Relaxed structures: Al7As6Sb

In Al7As6Sb, one Al atom in 21 (site 5 of 7) was replaced by Mg, Si or Zn. All runs used one cell of 42 atoms, in which the atoms and the lattice relaxed.

Al7As6Sb (Cm), relaxed in r2SCAN:
{"group": "Cm", "cell": {"a": 13.476, "b": 4.067, "c": 12.186, "beta": 95.7}, "sites": [["Al", "2a", 0.0683, 0.5, 0.2727], ["Al", "2a", 0.1403, 0, 0.5858], ["Al", "2a", 0.2135, 0.5, 0.8624], ["Al", "2a", 0.2859, 0, 0.1419], ["Al", "2a", 0.3684, 0.5, 0.4264], ["Al", "2a", 0.4254, 0, 0.7154], ["Al", "2a", 0.4984, 0.5, 0.9957], ["As", "2a", 0.0341, 0.5, 0.891], ["As", "2a", 0.1069, 0, 0.1702], ["As", "2a", 0.2501, 0, 0.7589], ["As", "2a", 0.3222, 0.5, 0.0376], ["As", "2a", 0.3951, 0, 0.3174], ["As", "2a", 0.462, 0.5, 0.6112], ["Sb", "2a", 0.1794, 0.5, 0.4635]]}

Al7As6Sb (Cm), relaxed in PBEsol:
{"group": "Cm", "cell": {"a": 13.459, "b": 4.065, "c": 12.168, "beta": 95.67}, "sites": [["Al", "2a", 0.0683, 0.5, 0.2726], ["Al", "2a", 0.1404, 0, 0.5859], ["Al", "2a", 0.2135, 0.5, 0.8626], ["Al", "2a", 0.2859, 0, 0.142], ["Al", "2a", 0.3685, 0.5, 0.4264], ["Al", "2a", 0.4253, 0, 0.7152], ["Al", "2a", 0.4984, 0.5, 0.9954], ["As", "2a", 0.034, 0.5, 0.8907], ["As", "2a", 0.1069, 0, 0.1701], ["As", "2a", 0.2502, 0, 0.7591], ["As", "2a", 0.3223, 0.5, 0.0378], ["As", "2a", 0.395, 0, 0.3175], ["As", "2a", 0.462, 0.5, 0.6111], ["Sb", "2a", 0.1793, 0.5, 0.4634]]}

Al7As6Sb (Cm), relaxed in r2SCAN+D3(BJ)-ATM:
{"group": "Cm", "cell": {"a": 13.426, "b": 4.053, "c": 12.141, "beta": 95.69}, "sites": [["Al", "2a", 0.0683, 0.5, 0.2726], ["Al", "2a", 0.1403, 0, 0.5859], ["Al", "2a", 0.2135, 0.5, 0.8625], ["Al", "2a", 0.2859, 0, 0.142], ["Al", "2a", 0.3685, 0.5, 0.4264], ["Al", "2a", 0.4253, 0, 0.7154], ["Al", "2a", 0.4984, 0.5, 0.9956], ["As", "2a", 0.034, 0.5, 0.8909], ["As", "2a", 0.1069, 0, 0.1701], ["As", "2a", 0.2501, 0, 0.759], ["As", "2a", 0.3223, 0.5, 0.0377], ["As", "2a", 0.3951, 0, 0.3174], ["As", "2a", 0.4619, 0.5, 0.6112], ["Sb", "2a", 0.1794, 0.5, 0.4634]]}

Al7As6Sb (Cm), relaxed in HSE06:
{"group": "Cm", "cell": {"a": 13.483, "b": 4.066, "c": 12.2, "beta": 95.74}, "sites": [["Al", "2a", 0.0683, 0.5, 0.273], ["Al", "2a", 0.1403, 0, 0.5856], ["Al", "2a", 0.2135, 0.5, 0.8623], ["Al", "2a", 0.2859, 0, 0.142], ["Al", "2a", 0.3682, 0.5, 0.4265], ["Al", "2a", 0.4255, 0, 0.7154], ["Al", "2a", 0.4984, 0.5, 0.9958], ["As", "2a", 0.0341, 0.5, 0.891], ["As", "2a", 0.1069, 0, 0.1704], ["As", "2a", 0.2502, 0, 0.7587], ["As", "2a", 0.3222, 0.5, 0.0375], ["As", "2a", 0.3951, 0, 0.3175], ["As", "2a", 0.4621, 0.5, 0.6111], ["Sb", "2a", 0.1794, 0.5, 0.4635]]}

Mg substituting for Al (site 5 of 7) in Al7As6Sb (Cm), 1 in 21, relaxed in r2SCAN:
42
Lattice="6.7831 -6.0333 -0.0134 -6.7831 -6.0333 0.0134 1.2574 0 -12.2497" pbc="T T T"
Al 1.322 -8.033 -12.19
Al -5.502 -6.033 -12.2
Al 1.322 -4.034 -12.19
As 0.664 -10.051 -10.911
As 0.767 -6.033 -10.923
As 0.664 -2.016 -10.911
Al 4.986 -8.051 -10.575
Mg -1.787 -6.033 -10.596
Al 4.986 -4.016 -10.575
As 4.369 -6.033 -9.293
As -2.485 -8.118 -9.24
As -2.485 -3.949 -9.24
Al 1.908 -10.024 -8.773
Al 1.942 -6.033 -8.804
Al 1.908 -2.043 -8.773
As 1.251 -8.021 -7.482
As -5.48 -6.033 -7.476
As 1.251 -4.046 -7.482
Al -1.176 -8.058 -7.229
Al 5.666 -6.033 -7.243
Al -1.176 -4.009 -7.229
Sb 4.909 -8.026 -5.628
Sb -1.88 -6.033 -5.626
Sb 4.909 -4.041 -5.628
Al 2.281 -8.034 -5.244
Al -4.496 -6.033 -5.213
Al 2.281 -4.033 -5.244
As 1.811 -10.04 -3.902
As 1.812 -6.033 -3.879
As 1.811 -2.027 -3.902
Al -0.571 -10.053 -3.299
Al -0.571 -6.033 -3.311
Al -0.571 -2.013 -3.299
As -1.234 -8.038 -2.056
As 5.522 -6.033 -2.08
As -1.234 -4.028 -2.056
Al -3.703 -8.023 -1.751
Al -3.703 -4.043 -1.751
Al 3.078 -6.033 -1.739
As 2.486 -8.064 -0.472
As -4.385 -6.033 -0.537
As 2.486 -4.003 -0.472

Mg substituting for Al (site 5 of 7) in Al7As6Sb (Cm), 1 in 21, relaxed in PBEsol:
42
Lattice="6.7774 -6.0219 -0.013 -6.7774 -6.0219 0.013 1.2557 0 -12.2385" pbc="T T T"
Al 1.324 -8.019 -12.178
Al -5.501 -6.022 -12.187
Al 1.324 -4.024 -12.178
As 0.661 -10.031 -10.898
As 0.766 -6.022 -10.911
As 0.661 -2.013 -10.898
Al 4.982 -8.037 -10.568
Mg -1.784 -6.022 -10.594
Al 4.982 -4.007 -10.568
As 4.365 -6.022 -9.286
As -2.488 -8.099 -9.235
As -2.488 -3.945 -9.235
Al 1.902 -10.002 -8.761
Al 1.944 -6.022 -8.794
Al 1.902 -2.041 -8.761
As 1.246 -8.002 -7.476
As -5.472 -6.022 -7.47
As 1.246 -4.042 -7.476
Al -1.181 -8.043 -7.219
Al 5.663 -6.022 -7.235
Al -1.181 -4.001 -7.219
Sb 4.906 -8.009 -5.619
Sb -1.88 -6.022 -5.617
Sb 4.906 -4.035 -5.619
Al 2.28 -8.017 -5.244
Al -4.492 -6.022 -5.209
Al 2.28 -4.027 -5.244
As 1.813 -10.019 -3.899
As 1.814 -6.022 -3.876
As 1.813 -2.025 -3.899
Al -0.568 -10.034 -3.295
Al -0.567 -6.022 -3.309
Al -0.568 -2.01 -3.295
As -1.233 -8.022 -2.05
As 5.515 -6.022 -2.074
As -1.233 -4.022 -2.05
Al -3.698 -8.008 -1.755
Al -3.698 -4.036 -1.755
Al 3.074 -6.022 -1.739
As 2.484 -8.051 -0.473
As -4.385 -6.022 -0.539
As 2.484 -3.993 -0.473

Mg substituting for Al (site 5 of 7) in Al7As6Sb (Cm), 1 in 21, relaxed in r2SCAN+D3(BJ)-ATM:
42
Lattice="6.7587 -6.0092 -0.0137 -6.7587 -6.0092 0.0137 1.2534 0 -12.2064" pbc="T T T"
Al -5.482 -6.009 -12.155
Al 1.318 -8.001 -12.146
Al 1.318 -4.017 -12.146
As 0.661 -10.01 -10.872
As 0.763 -6.009 -10.883
As 0.661 -2.008 -10.872
Mg -1.78 -6.009 -10.561
Al 4.969 -8.019 -10.54
Al 4.969 -3.999 -10.54
As 4.354 -6.009 -9.262
As -2.476 -8.084 -9.209
As -2.476 -3.935 -9.209
Al 1.937 -6.009 -8.772
Al 1.901 -9.984 -8.742
Al 1.901 -2.035 -8.742
As 1.248 -7.988 -7.456
As 1.248 -4.03 -7.456
As -5.459 -6.009 -7.45
Al -1.172 -8.024 -7.204
Al 5.647 -6.009 -7.219
Al -1.172 -3.994 -7.204
Sb 4.892 -7.994 -5.608
Sb -1.874 -6.009 -5.604
Sb 4.892 -4.024 -5.608
Al 2.274 -8.001 -5.226
Al -4.48 -6.009 -5.194
Al 2.274 -4.017 -5.226
As 1.806 -10 -3.888
As 1.807 -6.009 -3.865
As 1.806 -2.019 -3.888
Al -0.568 -10.013 -3.287
Al -0.568 -6.009 -3.298
Al -0.568 -2.005 -3.287
As 5.501 -6.009 -2.071
As -1.23 -8.006 -2.047
As -1.23 -4.012 -2.047
Al -3.689 -7.991 -1.745
Al 3.067 -6.009 -1.733
Al -3.689 -4.027 -1.745
As 2.476 -8.032 -0.471
As -4.37 -6.009 -0.535
As 2.476 -3.987 -0.471

Mg substituting for Al (site 5 of 7) in Al7As6Sb (Cm), 1 in 21, relaxed in HSE06:
42
Lattice="6.7852 -6.048 -0.0096 -6.7852 -6.048 0.0096 1.2508 0 -12.2386" pbc="T T T"
Al 1.315 -8.054 -12.181
Al -5.513 -6.048 -12.194
Al 1.315 -4.042 -12.181
As 0.657 -10.075 -10.904
As 0.762 -6.048 -10.916
As 0.657 -2.021 -10.904
Al 4.981 -8.069 -10.56
Mg -1.794 -6.048 -10.583
Al 4.981 -4.027 -10.56
As 4.366 -6.048 -9.28
As -2.491 -8.141 -9.231
As -2.491 -3.955 -9.231
Al 1.901 -10.048 -8.763
Al 1.939 -6.048 -8.793
Al 1.901 -2.048 -8.763
As 1.246 -8.039 -7.475
As -5.487 -6.048 -7.474
As 1.246 -4.057 -7.475
Al -1.184 -8.078 -7.213
Al 5.661 -6.048 -7.224
Al -1.184 -4.018 -7.213
Sb 4.909 -8.044 -5.622
Sb -1.883 -6.048 -5.626
Sb 4.909 -4.052 -5.622
Al 2.285 -8.053 -5.238
Al -4.494 -6.048 -5.212
Al 2.285 -4.043 -5.238
As 1.812 -10.065 -3.899
As 1.811 -6.048 -3.876
As 1.812 -2.031 -3.899
Al -0.574 -10.078 -3.303
Al -0.576 -6.048 -3.315
Al -0.574 -2.018 -3.303
As -1.235 -8.058 -2.06
As 5.522 -6.048 -2.079
As -1.235 -4.038 -2.06
Al -3.705 -8.044 -1.752
Al -3.705 -4.052 -1.752
Al 3.077 -6.048 -1.736
As 2.487 -8.083 -0.47
As -4.387 -6.048 -0.54
As 2.487 -4.013 -0.47

Si substituting for Al (site 5 of 7) in Al7As6Sb (Cm), 1 in 21, relaxed in r2SCAN:
42
Lattice="6.7113 -6.1079 0.0029 -6.7113 -6.1079 -0.0029 1.215 0 -12.0805" pbc="T T T"
Al 1.201 -8.161 -12.036
Al -5.486 -6.108 -12.014
Al 1.201 -4.055 -12.036
As 0.62 -10.185 -10.766
As 0.553 -6.108 -10.762
As 0.62 -2.031 -10.766
Al 4.89 -8.133 -10.431
Si -1.828 -6.108 -10.403
Al 4.89 -4.083 -10.431
As -2.416 -8.108 -9.206
As 4.247 -6.108 -9.184
As -2.416 -4.108 -9.206
Al 1.86 -10.203 -8.647
Al 1.848 -6.108 -8.618
Al 1.86 -2.013 -8.647
As 1.28 -8.161 -7.383
As -5.467 -6.108 -7.38
As 1.28 -4.055 -7.383
Al -1.144 -8.133 -7.084
Al 5.52 -6.108 -7.091
Al -1.144 -4.082 -7.084
Sb 4.866 -8.151 -5.62
Sb -1.835 -6.108 -5.608
Sb 4.866 -4.065 -5.62
Al 2.289 -8.152 -5.128
Al -4.422 -6.108 -5.143
Al 2.289 -4.063 -5.128
As 1.802 -10.192 -3.811
As 1.805 -6.108 -3.83
As 1.802 -2.024 -3.811
Al -0.585 -10.182 -3.307
Al -0.581 -6.108 -3.295
Al -0.585 -2.034 -3.307
As -1.228 -8.149 -2.073
As 5.503 -6.108 -2.06
As -1.228 -4.067 -2.073
Al -3.651 -8.167 -1.691
Al 3.058 -6.108 -1.707
Al -3.651 -4.049 -1.691
As 2.412 -8.129 -0.447
As -4.236 -6.108 -0.4
As 2.412 -4.087 -0.447

Si substituting for Al (site 5 of 7) in Al7As6Sb (Cm), 1 in 21, relaxed in PBEsol:
42
Lattice="6.7021 -6.1026 0.0047 -6.7021 -6.1026 -0.0047 1.2102 0 -12.0593" pbc="T T T"
Al 1.194 -8.153 -12.011
Al -5.48 -6.103 -11.993
Al 1.194 -4.052 -12.011
As 0.617 -10.176 -10.744
As 0.55 -6.103 -10.74
As 0.617 -2.029 -10.744
Al 4.88 -8.128 -10.415
Si -1.828 -6.103 -10.39
Al 4.88 -4.077 -10.415
As -2.415 -8.097 -9.195
As 4.234 -6.103 -9.174
As -2.415 -4.108 -9.195
Al 1.858 -10.197 -8.629
Al 1.841 -6.103 -8.599
Al 1.858 -2.008 -8.629
As 1.282 -8.156 -7.368
As -5.465 -6.103 -7.365
As 1.282 -4.049 -7.368
Al -1.143 -8.125 -7.076
Al 5.505 -6.103 -7.081
Al -1.143 -4.08 -7.076
Sb 4.856 -8.145 -5.612
Sb -1.832 -6.103 -5.598
Sb 4.856 -4.06 -5.612
Al 2.283 -8.147 -5.114
Al -4.417 -6.103 -5.135
Al 2.283 -4.058 -5.114
As 1.801 -10.185 -3.803
As 1.804 -6.103 -3.822
As 1.801 -2.02 -3.803
Al -0.586 -10.173 -3.304
Al -0.58 -6.103 -3.287
Al -0.586 -2.032 -3.304
As -1.228 -8.143 -2.069
As 5.497 -6.103 -2.055
As -1.228 -4.063 -2.069
Al -3.647 -8.16 -1.687
Al 3.058 -6.103 -1.703
Al -3.647 -4.045 -1.687
As 2.405 -8.12 -0.448
As -4.231 -6.103 -0.403
As 2.405 -4.086 -0.448

Si substituting for Al (site 5 of 7) in Al7As6Sb (Cm), 1 in 21, relaxed in r2SCAN+D3(BJ)-ATM:
42
Lattice="6.686 -6.0855 0.0038 -6.686 -6.0855 -0.0038 1.2087 0 -12.035" pbc="T T T"
Al 1.195 -8.13 -11.989
Al -5.467 -6.085 -11.969
Al 1.195 -4.041 -11.989
As 0.617 -10.147 -10.724
As 0.55 -6.085 -10.72
As 0.617 -2.024 -10.724
Al 4.87 -8.104 -10.393
Si -1.823 -6.085 -10.366
Al 4.87 -4.067 -10.393
As -2.407 -8.077 -9.173
As 4.229 -6.085 -9.151
As -2.407 -4.094 -9.173
Al 1.854 -10.166 -8.614
Al 1.84 -6.085 -8.585
Al 1.854 -2.005 -8.614
As 1.277 -8.131 -7.355
As -5.447 -6.085 -7.353
As 1.277 -4.04 -7.355
Al -1.139 -8.104 -7.06
Al 5.498 -6.085 -7.065
Al -1.139 -4.067 -7.06
Sb 4.846 -8.121 -5.598
Sb -1.828 -6.085 -5.587
Sb 4.846 -4.049 -5.598
Al 2.278 -8.123 -5.108
Al -4.407 -6.085 -5.125
Al 2.278 -4.048 -5.108
As 1.795 -10.155 -3.797
As 1.797 -6.085 -3.815
As 1.795 -2.016 -3.797
Al -0.584 -10.144 -3.293
Al -0.58 -6.085 -3.281
Al -0.584 -2.027 -3.293
As -1.225 -8.119 -2.064
As 5.481 -6.085 -2.05
As -1.225 -4.052 -2.064
Al -3.639 -8.137 -1.685
Al 3.047 -6.085 -1.701
Al -3.639 -4.034 -1.685
As 2.402 -8.098 -0.445
As -4.221 -6.085 -0.4
As 2.402 -4.073 -0.445

Si substituting for Al (site 5 of 7) in Al7As6Sb (Cm), 1 in 21, relaxed in HSE06:
42
Lattice="6.7185 -6.1063 -0.0029 -6.7185 -6.1063 0.0029 1.2267 0 -12.1038" pbc="T T T"
Al 1.213 -8.155 -12.058
Al 1.213 -4.058 -12.058
Al -5.479 -6.106 -12.029
As 0.628 -10.18 -10.785
As 0.568 -6.106 -10.782
As 0.628 -2.033 -10.785
Al 4.902 -8.133 -10.452
Al 4.902 -4.08 -10.452
Si -1.821 -6.106 -10.417
As -2.411 -8.114 -9.215
As 4.262 -6.106 -9.199
As -2.411 -4.098 -9.215
Al 1.874 -10.197 -8.665
Al 1.874 -2.016 -8.665
Al 1.859 -6.106 -8.638
As 1.284 -8.157 -7.399
As -5.467 -6.106 -7.391
As 1.284 -4.056 -7.399
Al -1.142 -8.134 -7.092
Al 5.534 -6.106 -7.103
Al -1.142 -4.079 -7.092
Sb 4.877 -8.148 -5.631
Sb -1.832 -6.106 -5.617
Sb 4.877 -4.065 -5.631
Al -4.42 -6.106 -5.153
Al 2.299 -8.15 -5.146
Al 2.299 -4.062 -5.146
As 1.808 -10.189 -3.825
As 1.809 -6.106 -3.845
As 1.808 -2.024 -3.825
Al -0.582 -10.18 -3.312
Al -0.577 -6.106 -3.303
Al -0.582 -2.032 -3.312
As -1.228 -8.146 -2.076
As 5.508 -6.106 -2.065
As -1.228 -4.067 -2.076
Al -3.655 -8.162 -1.694
Al 3.06 -6.106 -1.717
Al -3.655 -4.051 -1.694
As 2.414 -8.127 -0.451
As 2.414 -4.085 -0.451
As -4.246 -6.106 -0.398

Zn substituting for Al (site 5 of 7) in Al7As6Sb (Cm), 1 in 21, relaxed in r2SCAN:
42
Lattice="6.762 -6.0182 -0.0143 -6.762 -6.0182 0.0143 1.2552 0 -12.2235" pbc="T T T"
Al 1.291 -8.003 -12.153
Al -5.462 -6.018 -12.162
Al 1.291 -4.033 -12.153
As 0.66 -10.028 -10.886
As 0.658 -6.018 -10.882
As 0.66 -2.008 -10.886
Al 4.968 -8.044 -10.554
Zn -1.785 -6.018 -10.572
Al 4.968 -3.992 -10.554
As -2.446 -8.019 -9.276
As 4.334 -6.018 -9.285
As -2.446 -4.018 -9.276
Al 1.925 -10.015 -8.766
Al 1.908 -6.018 -8.791
Al 1.925 -2.022 -8.766
As 1.268 -8.014 -7.469
As -5.468 -6.018 -7.459
As 1.268 -4.022 -7.469
Al -1.161 -8.028 -7.243
Al 5.635 -6.018 -7.237
Al -1.161 -4.008 -7.243
Sb 4.898 -8.02 -5.633
Sb -1.863 -6.018 -5.624
Sb 4.898 -4.016 -5.633
Al 2.281 -8.02 -5.224
Al -4.476 -6.018 -5.202
Al 2.281 -4.016 -5.224
As 1.813 -10.024 -3.877
As 1.813 -6.018 -3.867
As 1.813 -2.012 -3.877
Al -0.568 -10.027 -3.3
Al -0.57 -6.018 -3.303
Al -0.568 -2.009 -3.3
As -1.236 -8.022 -2.053
As 5.52 -6.018 -2.074
As -1.236 -4.015 -2.053
Al -3.693 -7.999 -1.717
Al 3.076 -6.018 -1.728
Al -3.693 -4.037 -1.717
As 2.459 -8.034 -0.461
As 2.459 -4.002 -0.461
As -4.317 -6.018 -0.445

Zn substituting for Al (site 5 of 7) in Al7As6Sb (Cm), 1 in 21, relaxed in PBEsol:
42
Lattice="6.754 -6.0058 -0.0142 -6.754 -6.0058 0.0142 1.2536 0 -12.2119" pbc="T T T"
Al 1.291 -7.986 -12.139
Al -5.454 -6.006 -12.149
Al 1.291 -4.026 -12.139
As 0.658 -10.008 -10.872
As 0.643 -6.006 -10.867
As 0.658 -2.004 -10.872
Zn -1.783 -6.006 -10.565
Al 4.962 -8.029 -10.545
Al 4.962 -3.983 -10.545
As -2.444 -7.99 -9.278
As 4.325 -6.006 -9.28
As -2.444 -4.022 -9.278
Al 1.924 -9.993 -8.756
Al 1.904 -6.006 -8.783
Al 1.924 -2.019 -8.756
As 1.265 -7.997 -7.461
As -5.46 -6.006 -7.453
As 1.265 -4.015 -7.461
Al -1.164 -8.013 -7.238
Al 5.627 -6.006 -7.231
Al -1.164 -3.998 -7.238
Sb 4.893 -8.004 -5.625
Sb -1.86 -6.006 -5.617
Sb 4.893 -4.008 -5.625
Al 2.278 -8.003 -5.221
Al -4.471 -6.006 -5.2
Al 2.278 -4.009 -5.221
As 1.815 -10.004 -3.872
As 1.814 -6.006 -3.862
As 1.815 -2.008 -3.872
Al -0.565 -10.006 -3.297
Al -0.568 -6.006 -3.3
Al -0.565 -2.005 -3.297
As 5.514 -6.006 -2.068
As -1.234 -8.005 -2.047
As -1.234 -4.006 -2.047
Al -3.688 -7.981 -1.717
Al 3.073 -6.006 -1.728
Al -3.688 -4.03 -1.717
As 2.455 -8.019 -0.461
As 2.455 -3.993 -0.461
As -4.308 -6.006 -0.435

Zn substituting for Al (site 5 of 7) in Al7As6Sb (Cm), 1 in 21, relaxed in r2SCAN+D3(BJ)-ATM:
42
Lattice="6.7374 -5.9942 -0.0147 -6.7374 -5.9942 0.0147 1.2515 0 -12.1807" pbc="T T T"
Al 1.287 -7.971 -12.11
Al -5.441 -5.994 -12.118
Al 1.287 -4.017 -12.11
As 0.658 -9.988 -10.847
As 0.655 -5.994 -10.843
As 0.658 -2 -10.847
Al 4.95 -8.012 -10.518
Zn -1.778 -5.994 -10.536
Al 4.95 -3.976 -10.518
As 4.318 -5.994 -9.254
As -2.438 -7.985 -9.245
As -2.438 -4.003 -9.245
Al 1.902 -5.994 -8.76
Al 1.919 -9.975 -8.735
Al 1.919 -2.013 -8.735
As 1.264 -7.982 -7.442
As -5.447 -5.994 -7.433
As 1.264 -4.006 -7.442
Al -1.156 -7.996 -7.219
Al 5.615 -5.994 -7.213
Al -1.156 -3.993 -7.219
Sb 4.881 -7.989 -5.613
Sb -1.856 -5.994 -5.603
Sb 4.881 -4 -5.613
Al 2.273 -7.988 -5.206
Al -4.46 -5.994 -5.184
Al 2.273 -4 -5.206
As 1.808 -9.984 -3.863
As 1.807 -5.994 -3.853
As 1.808 -2.004 -3.863
Al -0.566 -9.987 -3.287
Al -0.568 -5.994 -3.29
Al -0.566 -2.001 -3.287
As 5.499 -5.994 -2.065
As -1.232 -7.99 -2.044
As -1.232 -3.999 -2.044
Al -3.679 -7.967 -1.711
Al 3.065 -5.994 -1.723
Al -3.679 -4.021 -1.711
As 2.449 -8.002 -0.46
As 2.449 -3.986 -0.46
As -4.302 -5.994 -0.443

Zn substituting for Al (site 5 of 7) in Al7As6Sb (Cm), 1 in 21, relaxed in HSE06:
42
Lattice="6.7658 -6.037 -0.0098 -6.7658 -6.037 0.0098 1.2477 0 -12.2105" pbc="T T T"
Al -5.478 -6.037 -12.157
Al 1.286 -8.03 -12.142
Al 1.286 -4.044 -12.142
As 0.652 -10.059 -10.877
As 0.661 -6.037 -10.875
As 0.652 -2.015 -10.877
Zn -1.793 -6.037 -10.557
Al 4.963 -8.065 -10.535
Al 4.963 -4.009 -10.535
As -2.456 -8.053 -9.262
As 4.333 -6.037 -9.268
As -2.456 -4.021 -9.262
Al 1.917 -10.044 -8.753
Al 1.907 -6.037 -8.778
Al 1.917 -2.03 -8.753
As 1.26 -8.038 -7.461
As -5.477 -6.037 -7.457
As 1.26 -4.036 -7.461
Al -1.17 -8.055 -7.223
Al 5.632 -6.037 -7.214
Al -1.17 -4.019 -7.223
Sb 4.898 -8.043 -5.625
Sb -1.867 -6.037 -5.623
Sb 4.898 -4.031 -5.625
Al 2.284 -8.044 -5.218
Al -4.476 -6.037 -5.201
Al 2.284 -4.03 -5.218
As 1.813 -10.055 -3.875
As 1.811 -6.037 -3.865
As 1.813 -2.019 -3.875
Al -0.573 -10.058 -3.302
Al -0.576 -6.037 -3.307
Al -0.573 -2.016 -3.302
As -1.237 -8.046 -2.056
As 5.52 -6.037 -2.074
As -1.237 -4.028 -2.056
Al -3.696 -8.026 -1.72
Al 3.074 -6.037 -1.725
Al -3.696 -4.048 -1.72
As 2.463 -8.059 -0.459
As -4.325 -6.037 -0.455
As 2.463 -4.015 -0.459
